Monoclinic Mg2La2Au2Si3Ge from first principles

This crystal was derived from MgLaAgSi2 (I-4m2) by replacing 25% of the Si by Ge in an ordered pattern, then replacing Ag by Au.

Method
Our DFT code relaxed the cell in r2SCAN, with our DFT code's soft PAW datasets, plane waves to 500 eV, Gaussian smearing of 0.1 eV. A copy was also relaxed with PBEsol (our DFT code), the machine-learned potential PET-MAD-S 1.6 and the hybrid HISS (our DFT code).

Computing times, on virtual CPUs of a shared AMD EPYC server
Method | k-points | One run
r2SCAN (our DFT code) | 6×5×6 | 2.1 min on 1 CPU
PBEsol (our DFT code) | 6×5×6 | 89 s on 1 CPU
r2SCAN+SOC (our DFT code) | 6×5×6 | 2.8 min on 2 CPUs
HSE06 (our DFT code) | 6×5×6 | 86 s on 6 CPUs
HISS (our DFT code) | 6×5×6 | 2 min on 6 CPUs
PET-MAD-S 1.6 | n/a | under 1 s on 1 CPU
One run is the wall time to compute the 10-atom cell from scratch, at fixed geometry with those k-points, plus any analysis of its bands, orbitals and charges, which differs between methods.

HISS tends to make a metal's bands too wide and its moments too large, so a GGA is often nearer to measurement. HISS is a doubly range-separated hybrid on PBE, with exact exchange only at middle range. The density of states is a broadened average over interpolated bands, and can be 20% or more from the value at the Fermi level itself.

Structure
The crystal is monoclinic, C2 (No. 5), with a = 6.088 Å, b = 10.922 Å, c = 6.094 Å, β = 90.5°. Its sites are Mg 4c (0.253, 0.2504, 0.248); Ge 2b (0, 0.8938, 1/2); Si 2a (0, 0.3926, 0), 2a (0, 0.6082, 0), 2b (0, 0.1154, 1/2); Au 4c (0.259, 0.7455, 0.238); La 2a (0, 0.9989, 0), 2b (0, 0.4992, 1/2).

Stability
At 0 K, r2SCAN finds no imaginary vibration at the zone centre.

Properties
Property | r2SCAN | PBEsol | PET-MAD-S 1.6 | HISS
Formation energy (eV/atom) | −0.673 | −0.666 | −0.711 | n/a
Volume per atom (Å³) | 20.26 | 19.73 | 20.29 | 20.06
Bulk modulus (GPa) | n/a | 91 | 82 | n/a
Density of states at E_F (states/eV per atom) | 0.34 | 0.42 | n/a | 0.26
Shear modulus (GPa) | n/a | 45 | 46 | n/a
Debye temperature from elasticity (K) | n/a | 305 | 307 | n/a
Highest phonon at Γ (cm⁻¹) | 420 | 425 | 377 | n/a

It has no band gap in r2SCAN. It has none in HSE06 or HISS either. VdW-DF2 in the program VASP disagrees on the volume per atom, giving 22.30 Å³.